Trigonal Sn2Zn2S3Se from first principles

This crystal was built from Cd2Zn2S3Se (P3m1; itself made from ZnS by substitution) by replacing Cd by Sn.

Structure relaxed by PBEsol in the program VASP. Also run on that structure: G0W0@PBE (VASP) and the hybrid PBEsol0 (VASP). Relaxed separately: the machine-learned potential SevenNet-l3i5.

Computing times, on virtual CPUs of a shared server
Method | k-points | One run
PBEsol (VASP) | 7×7×2 | 77 s on 1 CPU
PBEsol0 (VASP) | 4×4×1 | 3.4 min on 1 CPU
G0W0@PBE (VASP) | 3×3×1 | 12 min on 16 CPUs
SevenNet-l3i5 | n/a | under 1 s on 1 CPU
One run is the wall time to compute the 8-atom cell from scratch, at fixed geometry with those k-points, plus any analysis of its bands, orbitals and charges, which differs between methods.

The cell's proportions changed by 29% as it relaxed. A machine-learned potential finds that this structure, once disturbed, distorts and gains at least 34 meV per atom. The G0W0@PBE k-mesh misses a band edge, which was reached by a step of 0.49 eV along the PBEsol bands. The formation energy's elemental references include the S8 molecule.

The crystal is trigonal (P3m1). Its primitive cell in POSCAR format:
Sn2Zn2S3Se
1.0
3.3028 0 -1.9069
-3.3028 0 -1.9069
0 16.4401 0
S Zn Se Sn
3 2 1 2
Direct
0.6667 0.3333 0.5296
0.3333 0.6667 0.342
0.6667 0.3333 0.0375
0.3333 0.6667 0.0045
0.3333 0.6667 0.4957
0.3333 0.6667 0.8427
0.6667 0.3333 0.7447
0.6667 0.3333 0.2534

At 0 K, PBEsol finds a vibration that is very soft or unstable.

Property | Method and value
Band gap (eV) | PBEsol gives 0.57, G0W0@PBE gives 1.25, PBEsol0 gives 1.81
Formation energy (eV/atom) | PBEsol gives −0.461, SevenNet-l3i5 gives −0.481
Volume per atom (Å³) | PBEsol gives 25.88, SevenNet-l3i5 gives 27.24
Harmonic-mean electron mass (m_e) | PBEsol gives 0.466
Harmonic-mean hole mass (m_e) | PBEsol gives 0.50
Highest TO phonon at Γ (cm⁻¹) | PBEsol gives 323, SevenNet-l3i5 gives 274

In PBEsol the gap is indirect; the conduction edge is mainly Sn p and S p.